Relaxed structures: BaSrTe2

One point defect at a time was put into BaSrTe2: Sr vacancy; Ba-on-Sr antisite; Te vacancy (site 2 of 2). The perfect cell has 28 atoms. Its lattice was held, and the atoms relaxed.

A neutral Sr vacancy in BaSrTe2 (R3m), 28-atom cell, spin-polarized, relaxed in r2SCAN:
{"group": "R3", "cell": {"a": 12.605, "c": 24.943}, "sites": [["Ba", "3a", 0, 0, 0.136], ["Ba", "9b", 0.0478, 0.2343, 0.8126], ["Ba", "9b", 0.1432, 0.7137, 0.1436], ["Sr", "9b", 0.048, 0.2394, 0.6399], ["Sr", "9b", 0.1414, 0.7152, 0.9726], ["Te", "3a", 0, 0, 0.3852], ["Te", "3a", 0, 0, 0.5637], ["Te", "9b", 0.0473, 0.2358, 0.2287], ["Te", "9b", 0.0485, 0.2486, 0.0548], ["Te", "9b", 0.1402, 0.7172, 0.5627], ["Te", "9b", 0.1432, 0.7146, 0.3865]]}

A neutral Sr vacancy in BaSrTe2 (R3m), 28-atom cell, spin-polarized, relaxed in PBEsol (doubtful):
{"group": "R3", "cell": {"a": 12.396, "c": 24.565}, "sites": [["Ba", "3a", 0, 0, 0.723], ["Ba", "9b", 0.0473, 0.8105, 0.3802], ["Ba", "9b", 0.1457, 0.4318, 0.7116], ["Sr", "9b", 0.0496, 0.8084, 0.551], ["Sr", "9b", 0.1407, 0.4256, 0.8839], ["Te", "3a", 0, 0, 0.2929], ["Te", "3a", 0, 0, 0.4719], ["Te", "9b", 0.0476, 0.8098, 0.1373], ["Te", "9b", 0.0494, 0.8069, 0.9615], ["Te", "9b", 0.1315, 0.4155, 0.4679], ["Te", "9b", 0.1461, 0.4316, 0.2952]]}

A neutral Ba-on-Sr antisite in BaSrTe2 (R3m), 28-atom cell, relaxed in r2SCAN:
{"group": "R3", "cell": {"a": 12.605, "c": 24.943}, "sites": [["Ba", "3a", 0, 0, 0.1438], ["Ba", "3a", 0, 0, 0.9741], ["Ba", "9b", 0.0471, 0.2372, 0.8095], ["Ba", "9b", 0.1454, 0.7155, 0.1425], ["Sr", "9b", 0.0462, 0.2364, 0.6404], ["Sr", "9b", 0.1427, 0.7128, 0.9735], ["Te", "3a", 0, 0, 0.3859], ["Te", "3a", 0, 0, 0.5632], ["Te", "9b", 0.0465, 0.2378, 0.2299], ["Te", "9b", 0.0483, 0.244, 0.0547], ["Te", "9b", 0.1382, 0.7156, 0.5617], ["Te", "9b", 0.142, 0.7133, 0.3864]]}

A neutral Ba-on-Sr antisite in BaSrTe2 (R3m), 28-atom cell, relaxed in PBEsol:
{"group": "R3", "cell": {"a": 12.396, "c": 24.565}, "sites": [["Ba", "3a", 0, 0, 0.7135], ["Ba", "3a", 0, 0, 0.883], ["Ba", "9b", 0.0488, 0.8122, 0.3813], ["Ba", "9b", 0.1434, 0.4296, 0.7142], ["Sr", "9b", 0.0462, 0.8094, 0.5503], ["Sr", "9b", 0.1432, 0.4303, 0.8834], ["Te", "3a", 0, 0, 0.2942], ["Te", "3a", 0, 0, 0.4711], ["Te", "9b", 0.0467, 0.8087, 0.1371], ["Te", "9b", 0.049, 0.8051, 0.9623], ["Te", "9b", 0.1376, 0.4226, 0.4689], ["Te", "9b", 0.1421, 0.4288, 0.2943]]}

A neutral Te vacancy (site 2 of 2) in BaSrTe2 (R3m), 28-atom cell, spin-polarized, relaxed in r2SCAN:
{"group": "R3", "cell": {"a": 12.605, "c": 24.943}, "sites": [["Ba", "3a", 0, 0, 0.8576], ["Ba", "9b", 0.0479, 0.2388, 0.5239], ["Ba", "9b", 0.1389, 0.7156, 0.8589], ["Sr", "3a", 0, 0, 0.6883], ["Sr", "9b", 0.0468, 0.2375, 0.3541], ["Sr", "9b", 0.1371, 0.7157, 0.6861], ["Te", "3a", 0, 0, 0.2744], ["Te", "9b", 0.0469, 0.2359, 0.9455], ["Te", "9b", 0.0501, 0.2412, 0.7675], ["Te", "9b", 0.1419, 0.7157, 0.1005], ["Te", "9b", 0.1449, 0.7155, 0.2775]]}

A neutral Te vacancy (site 2 of 2) in BaSrTe2 (R3m), 28-atom cell, spin-polarized, relaxed in PBEsol:
{"group": "R3", "cell": {"a": 12.396, "c": 24.565}, "sites": [["Ba", "3a", 0, 0, 0.2854], ["Ba", "9b", 0.049, 0.8056, 0.9506], ["Ba", "9b", 0.1424, 0.4278, 0.2856], ["Sr", "3a", 0, 0, 0.4546], ["Sr", "9b", 0.0489, 0.8042, 0.1233], ["Sr", "9b", 0.1428, 0.4293, 0.4554], ["Te", "3a", 0, 0, 0.8687], ["Te", "9b", 0.0487, 0.8114, 0.5323], ["Te", "9b", 0.049, 0.8086, 0.7087], ["Te", "9b", 0.1422, 0.4255, 0.0419], ["Te", "9b", 0.1444, 0.4307, 0.8645]]}
